Orthorhombic Zr2TiPd2Si3 from first principles

Zr2TiPd2Si3 was derived from Zr3Co2Si3 (Cmcm) by replacing 33.3% of the Zr by Ti in an ordered pattern, then replacing Co by Pd.

Method
Structure relaxed by r2SCAN in our DFT code. Also run on that structure: optPBE-vdW (VASP). Relaxed separately: the hybrid HSE06 (our DFT code) and the machine-learned potential MACE-MPA-0.

Computing times, on virtual CPUs of a shared AMD EPYC server
Method | k-points | One run
r2SCAN (our DFT code) | 10×10×3 | 2.5 min on 2 CPUs
r2SCAN (VASP) | 10×10×3 | not given
optPBE-vdW (VASP) | 10×10×3 | not given
r2SCAN+rVV10 (our DFT code) | 10×10×3 | 2 min on 2 CPUs
HSE06 (our DFT code) | 10×10×3 | 1.7 min on 16 CPUs
MACE-MPA-0 | n/a | under 1 s on 1 CPU
One run is the wall time to compute the 16-atom cell from scratch, at fixed geometry with those k-points, plus any analysis of its bands, orbitals and charges, which differs between methods.

HSE06 tends to make a metal's bands too wide and its moments too large, so a GGA is often nearer to measurement. optPBE-vdW is a nonlocal van der Waals functional whose exchange was fitted to molecular dimers. The density of states is a broadened average over interpolated bands, and can be 20% or more from the value at the Fermi level itself.

Structure
The crystal is orthorhombic (Cmc21). Its primitive cell in extended XYZ format, in Å:
16
Lattice="5.5391 0.0366 0 -4.1783 -3.6367 0 0 0 -12.9926" pbc="T T T"
Si -2.739 -3.093 -3.182
Si 4.1 -0.507 -9.678
Si 4.631 -0.307 -0.565
Si -3.168 -3.255 -12.495
Si -3.27 -3.293 -7.061
Si 4.529 -0.345 -5.999
Pd 2.836 -0.985 -7.608
Pd -1.532 -2.636 -5.396
Pd -1.475 -2.615 -1.112
Pd 2.893 -0.964 -11.892
Zr 4.187 -0.475 -3.243
Zr -2.826 -3.126 -9.739
Zr 0.078 -2.028 -11.423
Zr 1.283 -1.572 -4.926
Ti 1.315 -1.56 -1.564
Ti 0.046 -2.04 -8.06

Properties
Property | r2SCAN | HSE06 | MACE-MPA-0 | optPBE-vdW
Formation energy (eV/atom) | −0.928 | −1.012 | −0.892 | n/a
Volume per atom (Å³) | 16.23 | 16.10 | 16.29 | n/a
Bulk modulus (GPa) | n/a | n/a | 146 | n/a
Density of states within 0.4 eV of E_F (states/eV per atom) | 0.46 | 0.34 | n/a | 0.51

It has no band gap in r2SCAN, and the states at the Fermi level are mainly Zr d and Ti d. It has none in HSE06 either.

Stability
At 0 K, MACE-MPA-0 finds no imaginary vibration in a supercell of 64 atoms.